Crystal record: BaSc2HfO6 (I-42m)

This crystal was built from BaAl2ZrO6 (I-42m; itself made from LaAlO3 by substitution) by replacing Zr by Sn, then replacing Sn by Hf, then replacing Al by Sc.

Method
Quantum ESPRESSO relaxed the cell in PBEsol, with GBRV 1.5 ultrasoft PBEsol pseudopotentials, cutoffs of 50 Ry for the orbitals and 400 Ry for the density, and Gaussian smearing of 0.1 eV. A copy was also relaxed with the machine-learned potential SevenNet-0.

Computing times, on virtual CPUs of a shared server
Method | k-points | One run
PBEsol (Quantum ESPRESSO) | 8×8×8 | 2.3 min on 6 CPUs
SevenNet-0 | n/a | under 1 s on 1 CPU
One run is the wall time to compute the 10-atom cell from scratch, at fixed geometry with those k-points, plus any analysis of its bands, orbitals and charges, which differs between methods.

A machine-learned potential finds that this structure, once disturbed, distorts and gains at least 119 meV per atom.

Structure
data_BaSc2HfO6
_symmetry_space_group_name_H-M 'I-42m'
_symmetry_Int_Tables_number 121
_cell_length_a 5.58
_cell_length_b 5.58
_cell_length_c 8.117
_cell_angle_alpha 90
_cell_angle_beta 90
_cell_angle_gamma 90
loop_
_atom_site_label
_atom_site_fract_x
_atom_site_fract_y
_atom_site_fract_z
O1 0.3318 0.3318 0.1956
O2 0 0.5 0
Sc1 0 0.5 0.25
Hf1 0 0 0.5
Ba1 0 0 0

Hf has 4 O at 2.07 Å.

Properties
Property | Method and value
Band gap (eV) | PBEsol gives 3.29
Formation energy (eV/atom) | PBEsol gives −3.286, SevenNet-0 gives −3.253
Volume per atom (Å³) | PBEsol gives 12.64, SevenNet-0 gives 13.08
Harmonic-mean electron mass (m_e) | PBEsol gives 0.718
Harmonic-mean hole mass (m_e) | PBEsol gives 1.10

In PBEsol the gap is indirect; the valence edge is mainly O p; the conduction edge is mainly Hf d and Sc d.

Stability
At 0 K, SevenNet-0 finds it unstable, with imaginary vibration at the zone centre (down to 222i cm⁻¹).